Relaxed structures: LaPdSi

In LaPdSi, one Si atom in 8 was replaced by Al, As or Sn. All runs used one cell of 24 atoms, in which the atoms and the lattice relaxed.

LaPdSi (P63/mmc), relaxed in optPBE-vdW (VASP):
{"group": "P6_3/mmc", "cell": {"a": 4.282, "c": 8.631}, "sites": [["La", "2a", 0, 0, 0], ["Pd", "2d", "1/3", "2/3", 0.75], ["Si", "2c", "1/3", "2/3", 0.25]]}

LaPdSi (P63/mmc), relaxed in r2SCAN+SOC (our DFT code):
{"group": "P6_3/mmc", "cell": {"a": 4.238, "c": 8.693}, "sites": [["La", "2a", 0, 0, 0], ["Pd", "2c", "1/3", "2/3", 0.25], ["Si", "2d", "1/3", "2/3", 0.75]]}

LaPdSi (P63/mmc), relaxed in HSE06 (our DFT code):
{"group": "P6_3/mmc", "cell": {"a": 4.234, "c": 8.691}, "sites": [["La", "2a", 0, 0, 0], ["Pd", "2d", "1/3", "2/3", 0.75], ["Si", "2c", "1/3", "2/3", 0.25]]}

Al substituting for Si in LaPdSi (P63/mmc), 1 in 8, relaxed in r2SCAN (our DFT code):
{"group": "P-6m2", "cell": {"a": 8.529, "c": 8.651}, "sites": [["Al", "1b", 0, 0, 0.5], ["La", "2h", "1/3", "2/3", 0.246], ["La", "6n", 0.3415, 0.1707, 0.2465], ["Pd", "1a", 0, 0, 0], ["Pd", "1f", "2/3", "1/3", 0.5], ["Pd", "3j", 0.0023, 0.5012, 0], ["Pd", "3k", 0.1682, 0.3364, 0.5], ["Si", "1e", "2/3", "1/3", 0], ["Si", "3j", 0.1657, 0.3314, 0], ["Si", "3k", 0.5012, 0.0023, 0.5]]}

Al substituting for Si in LaPdSi (P63/mmc), 1 in 8, relaxed in PBEsol (our DFT code):
{"group": "P-6m2", "cell": {"a": 8.468, "c": 8.465}, "sites": [["Al", "1b", 0, 0, 0.5], ["La", "2h", "1/3", "2/3", 0.2469], ["La", "6n", 0.3416, 0.1708, 0.2467], ["Pd", "1a", 0, 0, 0], ["Pd", "1f", "2/3", "1/3", 0.5], ["Pd", "3j", 0.0026, 0.5013, 0], ["Pd", "3k", 0.1689, 0.3377, 0.5], ["Si", "1e", "2/3", "1/3", 0], ["Si", "3j", 0.1655, 0.3311, 0], ["Si", "3k", 0.5014, 0.0028, 0.5]]}

Al substituting for Si in LaPdSi (P63/mmc), 1 in 8, relaxed in optPBE-vdW (VASP):
{"group": "P-6m2", "cell": {"a": 8.624, "c": 8.562}, "sites": [["Al", "1b", 0, 0, 0.5], ["La", "2h", "1/3", "2/3", 0.2466], ["La", "6n", 0.3428, 0.1714, 0.2472], ["Pd", "1a", 0, 0, 0], ["Pd", "1f", "2/3", "1/3", 0.5], ["Pd", "3j", 0.0031, 0.5015, 0], ["Pd", "3k", 0.1672, 0.3345, 0.5], ["Si", "1e", "2/3", "1/3", 0], ["Si", "3j", 0.1653, 0.3307, 0], ["Si", "3k", 0.5008, 0.0016, 0.5]]}

Al substituting for Si in LaPdSi (P63/mmc), 1 in 8, relaxed in HSE06 (our DFT code):
{"group": "P-6m2", "cell": {"a": 8.559, "c": 8.549}, "sites": [["Al", "1b", 0, 0, 0.5], ["La", "2h", "1/3", "2/3", 0.2443], ["La", "6n", 0.3453, 0.1726, 0.2461], ["Pd", "1a", 0, 0, 0], ["Pd", "1f", "2/3", "1/3", 0.5], ["Pd", "3j", 0.0029, 0.5015, 0], ["Pd", "3k", 0.1666, 0.3331, 0.5], ["Si", "1e", "2/3", "1/3", 0], ["Si", "3j", 0.1647, 0.3295, 0], ["Si", "3k", 0.5008, 0.0016, 0.5]]}

As substituting for Si in LaPdSi (P63/mmc), 1 in 8, relaxed in r2SCAN (our DFT code):
{"group": "P-6m2", "cell": {"a": 8.526, "c": 8.604}, "sites": [["As", "1b", 0, 0, 0.5], ["La", "2h", "1/3", "2/3", 0.25], ["La", "6n", 0.3331, 0.1665, 0.2499], ["Pd", "1a", 0, 0, 0], ["Pd", "1f", "2/3", "1/3", 0.5], ["Pd", "3j", 0.5001, 0.0003, 0], ["Pd", "3k", 0.171, 0.342, 0.5], ["Si", "1e", "2/3", "1/3", 0], ["Si", "3j", 0.1663, 0.3325, 0], ["Si", "3k", 0.0001, 0.5001, 0.5]]}

As substituting for Si in LaPdSi (P63/mmc), 1 in 8, relaxed in PBEsol (our DFT code):
{"group": "P-6m2", "cell": {"a": 8.464, "c": 8.42}, "sites": [["As", "1b", 0, 0, 0.5], ["La", "2h", "1/3", "2/3", 0.2501], ["La", "6n", 0.3324, 0.1662, 0.2497], ["Pd", "1a", 0, 0, 0], ["Pd", "1f", "2/3", "1/3", 0.5], ["Pd", "3j", 0.5004, 0.0007, 0], ["Pd", "3k", 0.1709, 0.3418, 0.5], ["Si", "1e", "2/3", "1/3", 0], ["Si", "3j", 0.1665, 0.333, 0], ["Si", "3k", 0.5003, 0.0006, 0.5]]}

As substituting for Si in LaPdSi (P63/mmc), 1 in 8, relaxed in optPBE-vdW (VASP):
{"group": "P-6m2", "cell": {"a": 8.618, "c": 8.531}, "sites": [["As", "1b", 0, 0, 0.5], ["La", "2h", "1/3", "2/3", 0.2499], ["La", "6n", 0.3329, 0.1664, 0.2496], ["Pd", "1a", 0, 0, 0], ["Pd", "1f", "2/3", "1/3", 0.5], ["Pd", "3j", 0.5003, 0.0005, 0], ["Pd", "3k", 0.1718, 0.3435, 0.5], ["Si", "1e", "2/3", "1/3", 0], ["Si", "3j", 0.1663, 0.3326, 0], ["Si", "3k", 0.5004, 0.0008, 0.5]]}

As substituting for Si in LaPdSi (P63/mmc), 1 in 8, relaxed in HSE06 (our DFT code):
{"group": "P-6m2", "cell": {"a": 8.515, "c": 8.593}, "sites": [["As", "1b", 0, 0, 0.5], ["La", "2h", "1/3", "2/3", 0.25], ["La", "6n", 0.3334, 0.1667, 0.2507], ["Pd", "1a", 0, 0, 0], ["Pd", "1f", "2/3", "1/3", 0.5], ["Pd", "3j", 0.5001, 0.0002, 0], ["Pd", "3k", 0.17, 0.3401, 0.5], ["Si", "1e", "2/3", "1/3", 0], ["Si", "3j", 0.1661, 0.3322, 0], ["Si", "3k", 0.0016, 0.5008, 0.5]]}

Sn substituting for Si in LaPdSi (P63/mmc), 1 in 8, relaxed in r2SCAN (our DFT code):
{"group": "P-6m2", "cell": {"a": 8.559, "c": 8.717}, "sites": [["La", "2h", "1/3", "2/3", 0.2464], ["La", "6n", 0.3379, 0.169, 0.2436], ["Pd", "1a", 0, 0, 0], ["Pd", "1f", "2/3", "1/3", 0.5], ["Pd", "3j", 0.0011, 0.5005, 0], ["Pd", "3k", 0.1794, 0.3587, 0.5], ["Si", "1e", "2/3", "1/3", 0], ["Si", "3j", 0.1661, 0.3323, 0], ["Si", "3k", 0.5042, 0.0084, 0.5], ["Sn", "1b", 0, 0, 0.5]]}

Sn substituting for Si in LaPdSi (P63/mmc), 1 in 8, relaxed in PBEsol (our DFT code):
{"group": "P-6m2", "cell": {"a": 8.499, "c": 8.526}, "sites": [["La", "2h", "1/3", "2/3", 0.2471], ["La", "6n", 0.3382, 0.1691, 0.2439], ["Pd", "1a", 0, 0, 0], ["Pd", "1f", "2/3", "1/3", 0.5], ["Pd", "3j", 0.001, 0.5005, 0], ["Pd", "3k", 0.1792, 0.3583, 0.5], ["Si", "1e", "2/3", "1/3", 0], ["Si", "3j", 0.1661, 0.3321, 0], ["Si", "3k", 0.5042, 0.0083, 0.5], ["Sn", "1b", 0, 0, 0.5]]}

Sn substituting for Si in LaPdSi (P63/mmc), 1 in 8, relaxed in optPBE-vdW (VASP):
{"group": "P-6m2", "cell": {"a": 8.65, "c": 8.641}, "sites": [["La", "2h", "1/3", "2/3", 0.2467], ["La", "6n", 0.3382, 0.1691, 0.2438], ["Pd", "1a", 0, 0, 0], ["Pd", "1f", "2/3", "1/3", 0.5], ["Pd", "3j", 0.0012, 0.5006, 0], ["Pd", "3k", 0.1793, 0.3586, 0.5], ["Si", "1e", "2/3", "1/3", 0], ["Si", "3j", 0.166, 0.3321, 0], ["Si", "3k", 0.5042, 0.0084, 0.5], ["Sn", "1b", 0, 0, 0.5]]}

Sn substituting for Si in LaPdSi (P63/mmc), 1 in 8, relaxed in r2SCAN+SOC (our DFT code):
{"group": "P-6m2", "cell": {"a": 8.558, "c": 8.714}, "sites": [["La", "2h", "1/3", "2/3", 0.2461], ["La", "6n", 0.3378, 0.1689, 0.2433], ["Pd", "1a", 0, 0, 0], ["Pd", "1f", "2/3", "1/3", 0.5], ["Pd", "3j", 0.001, 0.5005, 0], ["Pd", "3k", 0.1795, 0.359, 0.5], ["Si", "1e", "2/3", "1/3", 0], ["Si", "3j", 0.1662, 0.3323, 0], ["Si", "3k", 0.5043, 0.0085, 0.5], ["Sn", "1b", 0, 0, 0.5]]}

Sn substituting for Si in LaPdSi (P63/mmc), 1 in 8, relaxed in HSE06 (our DFT code):
{"group": "P-6m2", "cell": {"a": 8.544, "c": 8.723}, "sites": [["La", "2h", "1/3", "2/3", 0.2444], ["La", "6n", 0.3385, 0.1692, 0.243], ["Pd", "1a", 0, 0, 0], ["Pd", "1f", "2/3", "1/3", 0.5], ["Pd", "3j", 0.0014, 0.5007, 0], ["Pd", "3k", 0.1794, 0.3588, 0.5], ["Si", "1e", "2/3", "1/3", 0], ["Si", "3j", 0.1659, 0.3318, 0], ["Si", "3k", 0.5045, 0.009, 0.5], ["Sn", "1b", 0, 0, 0.5]]}
